Eu3Co5Ni3Zn4 (P63mc)

The starting structure is that of Y3Co8Sn4 (P63mc), with Y replaced by Eu, Sn replaced by Zn, and the Co on one of its sites replaced by Ni.

Method
VASP relaxed the atoms and the lattice in PBE+U, with PBE PAW potentials (Co, Ni_pv, Zn, Eu), a 520 eV cutoff, Gaussian smearing of 0.1 eV, U = 6 eV on Eu f and 4×4×4 k-points along the computed cell's own vectors. The spins are collinear and spin–orbit coupling is left out, so no moment has an orbital part. An atom's moment is the part within a sphere round it, so the atoms' moments needn't add up to the cell's. In a test, such moments on V to Ni lay typically 0.2 to 0.4 μB from measured ordered moments. In a test, a search of spin orders like the one below ended with antiparallel spins for three in four known antiferromagnets, and with parallel ones for seven in eight ferromagnets.

Computing times, on virtual CPUs of a shared Intel Xeon server
Method | k-points | Work | Runs | Total CPU time
PBE+U (VASP) | 4×4×4 | 1 cell of 30 atoms, relaxed | 3 | 53 h
A total includes any relaxation, mostly from another method's geometry, and further runs for band edges, spin states, other properties or references, whose cells and meshes can differ.

The PBE+U formation energy is against the pure elements, each relaxed by the same method, and has no fitted corrections. In a test on known compounds, such values lay typically 0.05 eV per atom from measured enthalpies, and over 0.18 in one case of ten. It doesn't show whether the crystal is stable against other compounds.

Structure
The crystal is hexagonal (P63mc). Its 30-atom cell in JSON:
{"lattice_angstrom": [[8.7376, 0.0, 0.0], [-4.3688, 7.567, 0.0], [0.0, 0.0, 7.4458]], "species": ["Co", "Co", "Co", "Co", "Co", "Co", "Co", "Co", "Co", "Co", "Ni", "Ni", "Ni", "Ni", "Ni", "Ni", "Zn", "Zn", "Zn", "Zn", "Zn", "Zn", "Zn", "Zn", "Eu", "Eu", "Eu", "Eu", "Eu", "Eu"], "fractional": [[0.0, 0.0, 0.7239], [0.0, 0.0, 0.2239], [0.3333, 0.6667, 0.8388], [0.6667, 0.3333, 0.3388], [0.8441, 0.6882, 0.664], [0.1559, 0.8441, 0.164], [0.6882, 0.8441, 0.164], [0.3118, 0.1559, 0.664], [0.8441, 0.1559, 0.664], [0.1559, 0.3118, 0.164], [0.1989, 0.0995, 0.9745], [0.0995, 0.1989, 0.4745], [0.9005, 0.8011, 0.9745], [0.0995, 0.9005, 0.4745], [0.8011, 0.9005, 0.4745], [0.9005, 0.0995, 0.9745], [0.8335, 0.667, 0.2958], [0.1665, 0.8335, 0.7958], [0.667, 0.8335, 0.7958], [0.333, 0.1665, 0.2958], [0.8335, 0.1665, 0.2958], [0.1665, 0.333, 0.7958], [0.6667, 0.3333, 0.663], [0.3333, 0.6667, 0.163], [0.4731, 0.9462, 0.4937], [0.5269, 0.0538, 0.9937], [0.4731, 0.5269, 0.4937], [0.0538, 0.5269, 0.4937], [0.9462, 0.4731, 0.9937], [0.5269, 0.4731, 0.9937]]}

Spin moments in μB, in the same order of atoms:
PBE+U: −1.14 −1.14 −1.26 −1.26 −1.37 −1.37 −1.37 −1.37 −1.37 −1.37 −0.40 −0.40 −0.40 −0.40 −0.40 −0.40 0.05 0.05 0.05 0.05 0.05 0.05 0.05 0.05 6.76 6.76 6.76 6.76 6.76 6.76

Results
Property | Method and value
Net spin moment of the 30-atom cell | PBE+U gives 29.55 μB
Formation energy | PBE+U gives −0.041 eV/atom
Volume | PBE+U gives 16.41 Å³ per atom

In PBE+U the state given has antiparallel spins that don't cancel, and no gap or one of under 0.1 eV. Its spins started with sizes of 2.5 μB on Co, 1.5 μB on Ni and 7 μB on Eu. The crystal was first relaxed from a start with the spin of Eu opposed to those of the 3d metals, and one other pattern of signs was then tried at that geometry. The first state is the one given. The other had parallel spins, with a net moment of 54.77 μB for this cell, and lay 37 meV per atom of Co, Eu or Ni above it. An order that wasn't tried may lie lower. The relaxation kept the symmetry of the atoms and their starting spins. Any distortions of under 0.02 Å were then averaged out.